Relaxed structures: Ga6P5As

In Ga6P5As, every Ga atom was replaced by Al or In. Each began in the structure of Ga6P5As, and the atoms and the lattice relaxed within its symmetry.

Al6P5As (P3m1), relaxed in PBE (VASP):
{"group": "P3m1", "cell": {"a": 3.911, "c": 19.279}, "sites": [["Al", "1a", 0, 0, 0.0024], ["Al", "1a", 0, 0, 0.3324], ["Al", "1a", 0, 0, 0.6621], ["Al", "1c", "2/3", "1/3", 0.1674], ["Al", "1c", "2/3", "1/3", 0.4974], ["Al", "1c", "2/3", "1/3", 0.8376], ["As", "1a", 0, 0, 0.7908], ["P", "1a", 0, 0, 0.1266], ["P", "1a", 0, 0, 0.4565], ["P", "1c", "2/3", "1/3", 0.2915], ["P", "1c", "2/3", "1/3", 0.6216], ["P", "1c", "2/3", "1/3", 0.9616]]}

In6P5As (P3m1), relaxed in PBE (VASP):
{"group": "P3m1", "cell": {"a": 4.231, "c": 20.85}, "sites": [["As", "1a", 0, 0, 0.7907], ["In", "1a", 0, 0, 0.0023], ["In", "1a", 0, 0, 0.3324], ["In", "1a", 0, 0, 0.6625], ["In", "1c", "2/3", "1/3", 0.1674], ["In", "1c", "2/3", "1/3", 0.4975], ["In", "1c", "2/3", "1/3", 0.8375], ["P", "1a", 0, 0, 0.1265], ["P", "1a", 0, 0, 0.4566], ["P", "1c", "2/3", "1/3", 0.2915], ["P", "1c", "2/3", "1/3", 0.6217], ["P", "1c", "2/3", "1/3", 0.9614]]}

Al6P5As (P3m1), held on the lattice of Ga6P5As, relaxed in PBE (VASP):
{"group": "P3m1", "cell": {"a": 3.907, "c": 19.328}, "sites": [["Al", "1a", 0, 0, 0.0025], ["Al", "1a", 0, 0, 0.3325], ["Al", "1a", 0, 0, 0.6622], ["Al", "1c", "2/3", "1/3", 0.1675], ["Al", "1c", "2/3", "1/3", 0.4975], ["Al", "1c", "2/3", "1/3", 0.8377], ["As", "1a", 0, 0, 0.7908], ["P", "1a", 0, 0, 0.1265], ["P", "1a", 0, 0, 0.4564], ["P", "1c", "2/3", "1/3", 0.2914], ["P", "1c", "2/3", "1/3", 0.6215], ["P", "1c", "2/3", "1/3", 0.9615]]}
